Tetragonal SrAs4O6Br2 from first principles

SrAs4O6Br2 was modelled from BaBi4O6Br2 (I4/mmm) by replacing Ba by Sr, then replacing Bi by As.

Structure relaxed by r2SCAN+D3(BJ) in our DFT code. Relaxed separately: rVV10 (our DFT code), the hybrid HSE06+D3(BJ) (our DFT code) and BEEF-vdW (VASP).

Computing times, on virtual CPUs of a shared AMD EPYC server
Method | k-points | One run
r2SCAN+D3(BJ) (our DFT code) | 8×8×8 | 94 s on 1 CPU
rVV10 (our DFT code) | 8×8×8 | 75 s on 1 CPU
BEEF-vdW (VASP) | 8×8×8 | not given
r2SCAN (our DFT code) | 8×8×8 | 72 s on 1 CPU
HSE06+D3(BJ) (our DFT code) | 8×8×8 | 42 s on 16 CPUs
One run is the wall time to compute the 13-atom cell from scratch, at fixed geometry with those k-points, plus any analysis of its bands, orbitals and charges, which differs between methods.

A machine-learned potential finds that this structure, once disturbed, distorts and gains at least 141 meV per atom. The formation energy's elemental references include the Br2 molecule. HSE06+D3(BJ) (our DFT code): In tests on layered crystals, this functional made a layer's own lattice about 1% too small, and put the layers about 3% too close. BEEF-vdW is a GGA with nonlocal correlation for dispersion forces, fitted with surface chemistry in mind. The density of states is a broadened average over interpolated bands, and can be 20% or more from the value at the Fermi level itself.

Method | Formation energy (eV/atom) | Volume per atom (Å³) | Density of states within 0.4 eV of E_F (states/eV per atom) | Highest phonon at Γ (cm⁻¹)
r2SCAN+D3(BJ) | −1.208 | 15.47 | 0.09 | n/a
rVV10 | −1.286 | 16.34 | 0.13 | 479
HSE06+D3(BJ) | −1.141 | 14.79 | n/a | n/a
BEEF-vdW | −1.152 | 17.39 | 0.13 | n/a

It has no band gap in r2SCAN+D3(BJ), and the states at the Fermi level are mainly O p.

At 0 K, rVV10 finds it unstable, with imaginary vibration at the zone centre (down to 211i cm⁻¹).

data_SrAs4O6Br2
_symmetry_space_group_name_H-M 'I4/mmm'
_symmetry_Int_Tables_number 139
_cell_length_a 3.599
_cell_length_b 3.599
_cell_length_c 31.06
_cell_angle_alpha 90
_cell_angle_beta 90
_cell_angle_gamma 90
loop_
_atom_site_label
_atom_site_fract_x
_atom_site_fract_y
_atom_site_fract_z
O1 0 0.5 0.25
O2 0 0.5 0.0556
Br1 0 0 0.1646
Sr1 0 0 0
As1 0 0 0.2853
As2 0 0 0.4196